Relaxed structures: MgScNO

A uniaxial stress strained MgScNO along [001]. Positive strain is tensile. Indices refer to the conventional cell of the ordered crystal (P4/mmm). The atoms and the rest of the lattice relaxed, so that the only stress is the imposed one.

MgScNO (P4/mmm), relaxed in SCAN (VASP):
{"group": "P4/mmm", "cell": {"a": 3.112, "c": 4.355}, "sites": [["Mg", "1a", 0, 0, 0], ["N", "1b", 0, 0, 0.5], ["O", "1c", 0.5, 0.5, 0], ["Sc", "1d", 0.5, 0.5, 0.5]]}

MgScNO (P4/mmm), -2.4% uniaxial strain along [001], relaxed in r2SCAN (VASP):
{"group": "P4/mmm", "cell": {"a": 3.134, "c": 4.265}, "sites": [["Mg", "1a", 0, 0, 0], ["N", "1b", 0, 0, 0.5], ["O", "1c", 0.5, 0.5, 0], ["Sc", "1d", 0.5, 0.5, 0.5]]}

MgScNO (P4/mmm), -2.4% uniaxial strain along [001], relaxed in PBEsol (Quantum ESPRESSO):
{"group": "P4/mmm", "cell": {"a": 3.117, "c": 4.247}, "sites": [["Mg", "1a", 0, 0, 0], ["N", "1b", 0, 0, 0.5], ["O", "1c", 0.5, 0.5, 0], ["Sc", "1d", 0.5, 0.5, 0.5]]}

MgScNO (P4/mmm), -2.4% uniaxial strain along [001], relaxed in LDA (GPAW):
{"group": "P4/mmm", "cell": {"a": 3.086, "c": 4.201}, "sites": [["Mg", "1a", 0, 0, 0], ["N", "1b", 0, 0, 0.5], ["O", "1c", 0.5, 0.5, 0], ["Sc", "1d", 0.5, 0.5, 0.5]]}

MgScNO (P4/mmm), -2.4% uniaxial strain along [001], relaxed in SCAN (VASP):
{"group": "P4/mmm", "cell": {"a": 3.131, "c": 4.251}, "sites": [["Mg", "1a", 0, 0, 0], ["N", "1b", 0, 0, 0.5], ["O", "1c", 0.5, 0.5, 0], ["Sc", "1d", 0.5, 0.5, 0.5]]}

MgScNO (P4/mmm), -2.4% uniaxial strain along [001], relaxed in WC (SIESTA):
{"group": "P4/mmm", "cell": {"a": 3.125, "c": 4.282}, "sites": [["Mg", "1a", 0, 0, 0], ["N", "1b", 0, 0, 0.5], ["O", "1c", 0.5, 0.5, 0], ["Sc", "1d", 0.5, 0.5, 0.5]]}

MgScNO (P4/mmm), -1.2% uniaxial strain along [001], relaxed in r2SCAN (VASP):
{"group": "P4/mmm", "cell": {"a": 3.124, "c": 4.318}, "sites": [["Mg", "1a", 0, 0, 0], ["N", "1b", 0, 0, 0.5], ["O", "1c", 0.5, 0.5, 0], ["Sc", "1d", 0.5, 0.5, 0.5]]}

MgScNO (P4/mmm), -1.2% uniaxial strain along [001], relaxed in PBEsol (Quantum ESPRESSO):
{"group": "P4/mmm", "cell": {"a": 3.108, "c": 4.299}, "sites": [["Mg", "1a", 0, 0, 0], ["N", "1b", 0, 0, 0.5], ["O", "1c", 0.5, 0.5, 0], ["Sc", "1d", 0.5, 0.5, 0.5]]}

MgScNO (P4/mmm), -1.2% uniaxial strain along [001], relaxed in LDA (GPAW):
{"group": "P4/mmm", "cell": {"a": 3.077, "c": 4.252}, "sites": [["Mg", "1a", 0, 0, 0], ["N", "1b", 0, 0, 0.5], ["O", "1c", 0.5, 0.5, 0], ["Sc", "1d", 0.5, 0.5, 0.5]]}

MgScNO (P4/mmm), -1.2% uniaxial strain along [001], relaxed in SCAN (VASP):
{"group": "P4/mmm", "cell": {"a": 3.121, "c": 4.303}, "sites": [["Mg", "1a", 0, 0, 0], ["N", "1b", 0, 0, 0.5], ["O", "1c", 0.5, 0.5, 0], ["Sc", "1d", 0.5, 0.5, 0.5]]}

MgScNO (P4/mmm), -1.2% uniaxial strain along [001], relaxed in WC (SIESTA):
{"group": "P4/mmm", "cell": {"a": 3.116, "c": 4.334}, "sites": [["Mg", "1a", 0, 0, 0], ["N", "1b", 0, 0, 0.5], ["O", "1c", 0.5, 0.5, 0], ["Sc", "1d", 0.5, 0.5, 0.5]]}

MgScNO (P4/mmm), +1.2% uniaxial strain along [001], relaxed in r2SCAN (VASP):
{"group": "P4/mmm", "cell": {"a": 3.107, "c": 4.423}, "sites": [["Mg", "1a", 0, 0, 0], ["N", "1b", 0, 0, 0.5], ["O", "1c", 0.5, 0.5, 0], ["Sc", "1d", 0.5, 0.5, 0.5]]}

MgScNO (P4/mmm), +1.2% uniaxial strain along [001], relaxed in PBEsol (Quantum ESPRESSO):
{"group": "P4/mmm", "cell": {"a": 3.091, "c": 4.403}, "sites": [["Mg", "1a", 0, 0, 0], ["N", "1b", 0, 0, 0.5], ["O", "1c", 0.5, 0.5, 0], ["Sc", "1d", 0.5, 0.5, 0.5]]}

MgScNO (P4/mmm), +1.2% uniaxial strain along [001], relaxed in LDA (GPAW):
{"group": "P4/mmm", "cell": {"a": 3.061, "c": 4.356}, "sites": [["Mg", "1a", 0, 0, 0], ["N", "1b", 0, 0, 0.5], ["O", "1c", 0.5, 0.5, 0], ["Sc", "1d", 0.5, 0.5, 0.5]]}

MgScNO (P4/mmm), +1.2% uniaxial strain along [001], relaxed in SCAN (VASP):
{"group": "P4/mmm", "cell": {"a": 3.104, "c": 4.408}, "sites": [["Mg", "1a", 0, 0, 0], ["N", "1b", 0, 0, 0.5], ["O", "1c", 0.5, 0.5, 0], ["Sc", "1d", 0.5, 0.5, 0.5]]}

MgScNO (P4/mmm), +1.2% uniaxial strain along [001], relaxed in WC (SIESTA):
{"group": "P4/mmm", "cell": {"a": 3.1, "c": 4.439}, "sites": [["Mg", "1a", 0, 0, 0], ["N", "1b", 0, 0, 0.5], ["O", "1c", 0.5, 0.5, 0], ["Sc", "1d", 0.5, 0.5, 0.5]]}

MgScNO (P4/mmm), +2.4% uniaxial strain along [001], relaxed in r2SCAN (VASP):
{"group": "P4/mmm", "cell": {"a": 3.099, "c": 4.475}, "sites": [["Mg", "1a", 0, 0, 0], ["N", "1b", 0, 0, 0.5], ["O", "1c", 0.5, 0.5, 0], ["Sc", "1d", 0.5, 0.5, 0.5]]}

MgScNO (P4/mmm), +2.4% uniaxial strain along [001], relaxed in PBEsol (Quantum ESPRESSO):
{"group": "P4/mmm", "cell": {"a": 3.083, "c": 4.455}, "sites": [["Mg", "1a", 0, 0, 0], ["N", "1b", 0, 0, 0.5], ["O", "1c", 0.5, 0.5, 0], ["Sc", "1d", 0.5, 0.5, 0.5]]}

MgScNO (P4/mmm), +2.4% uniaxial strain along [001], relaxed in LDA (GPAW):
{"group": "P4/mmm", "cell": {"a": 3.053, "c": 4.407}, "sites": [["Mg", "1a", 0, 0, 0], ["N", "1b", 0, 0, 0.5], ["O", "1c", 0.5, 0.5, 0], ["Sc", "1d", 0.5, 0.5, 0.5]]}

MgScNO (P4/mmm), +2.4% uniaxial strain along [001], relaxed in SCAN (VASP):
{"group": "P4/mmm", "cell": {"a": 3.095, "c": 4.46}, "sites": [["Mg", "1a", 0, 0, 0], ["N", "1b", 0, 0, 0.5], ["O", "1c", 0.5, 0.5, 0], ["Sc", "1d", 0.5, 0.5, 0.5]]}

MgScNO (P4/mmm), +2.4% uniaxial strain along [001], relaxed in WC (SIESTA):
{"group": "P4/mmm", "cell": {"a": 3.093, "c": 4.492}, "sites": [["Mg", "1a", 0, 0, 0], ["N", "1b", 0, 0, 0.5], ["O", "1c", 0.5, 0.5, 0], ["Sc", "1d", 0.5, 0.5, 0.5]]}

MgScNO (P4/mmm), +2.4% uniaxial strain along [001], other dimensions held, relaxed in r2SCAN (VASP):
{"group": "P4/mmm", "cell": {"a": 3.115, "c": 4.475}, "sites": [["Mg", "1a", 0, 0, 0], ["N", "1b", 0, 0, 0.5], ["O", "1c", 0.5, 0.5, 0], ["Sc", "1d", 0.5, 0.5, 0.5]]}

MgScNO (P4/mmm), +2.4% uniaxial strain along [001], other dimensions held, relaxed in PBEsol (Quantum ESPRESSO):
{"group": "P4/mmm", "cell": {"a": 3.099, "c": 4.455}, "sites": [["Mg", "1a", 0, 0, 0], ["N", "1b", 0, 0, 0.5], ["O", "1c", 0.5, 0.5, 0], ["Sc", "1d", 0.5, 0.5, 0.5]]}

MgScNO (P4/mmm), +2.4% uniaxial strain along [001], other dimensions held, relaxed in LDA (GPAW):
{"group": "P4/mmm", "cell": {"a": 3.069, "c": 4.407}, "sites": [["Mg", "1a", 0, 0, 0], ["N", "1b", 0, 0, 0.5], ["O", "1c", 0.5, 0.5, 0], ["Sc", "1d", 0.5, 0.5, 0.5]]}

MgScNO (P4/mmm), +2.4% uniaxial strain along [001], other dimensions held, relaxed in SCAN (VASP):
{"group": "P4/mmm", "cell": {"a": 3.112, "c": 4.46}, "sites": [["Mg", "1a", 0, 0, 0], ["N", "1b", 0, 0, 0.5], ["O", "1c", 0.5, 0.5, 0], ["Sc", "1d", 0.5, 0.5, 0.5]]}

MgScNO (P4/mmm), +2.4% uniaxial strain along [001], other dimensions held, relaxed in WC (SIESTA):
{"group": "P4/mmm", "cell": {"a": 3.107, "c": 4.492}, "sites": [["Mg", "1a", 0, 0, 0], ["N", "1b", 0, 0, 0.5], ["O", "1c", 0.5, 0.5, 0], ["Sc", "1d", 0.5, 0.5, 0.5]]}
